HfTiTa2Nb2C6 (P3m1)

HfTiTa2Nb2C6 was built from HfTaNbC3 (P3m1; itself made from TaC by substitution) by making a 1 + 1 superlattice of Hf and Ti (0001) planes.

The DFT code relaxed the cell in PBEsol, with the DFT code's soft PAW datasets, plane waves to 420 eV, Gaussian smearing of 0.1 eV. A copy was also relaxed with the machine-learned potential PET-OMat-S and r2SCAN.

Computing times, on virtual CPUs of a shared Intel Xeon (Granite Rapids) server
Method | k-points | One run
PBEsol | 11×11×2 | 67 s on 1 CPU
r2SCAN | 11×11×2 | 61 s on 1 CPU
PET-OMat-S | n/a | under 1 s on 1 CPU
One run is the wall time to compute the 12-atom cell from scratch, at fixed geometry with those k-points, plus any analysis of its bands, orbitals and charges, which differs between methods.

The density of states is a broadened average over interpolated bands, and can be 20% or more from the value at the Fermi level itself. The formation energy's elemental references include diamond-cubic C.

The crystal is trigonal (P3m1). Its primitive cell in fractional coordinates:
a, b, c = 3.147, 3.147, 15.389 Å; α, β, γ = 90°, 90°, 120°
C 0.3333 0.6667 0.4133
C 0.3333 0.6667 0.9225
C 0 0 0.2547
C 0 0 0.7454
C 0.6667 0.3333 0.0872
C 0.6667 0.3333 0.5774
Nb 0.3333 0.6667 0.1712
Nb 0.3333 0.6667 0.6618
Ti 0.6667 0.3333 0.3326
Hf 0.6667 0.3333 0.8328
Ta 0 0 0.0055
Ta 0 0 0.4957

At 0 K, PET-OMat-S finds no imaginary vibration in a supercell of 48 atoms.

Property | PBEsol | PET-OMat-S | r2SCAN
Formation energy (eV/atom) | −0.784 | −0.731 | −0.867
Volume per atom (Å³) | 11.00 | 11.33 | 11.21
Bulk modulus (GPa) | n/a | 275 | n/a
Density of states within 0.4 eV of E_F (states/eV per atom) | 0.31 | n/a | 0.29

It has no band gap in PBEsol.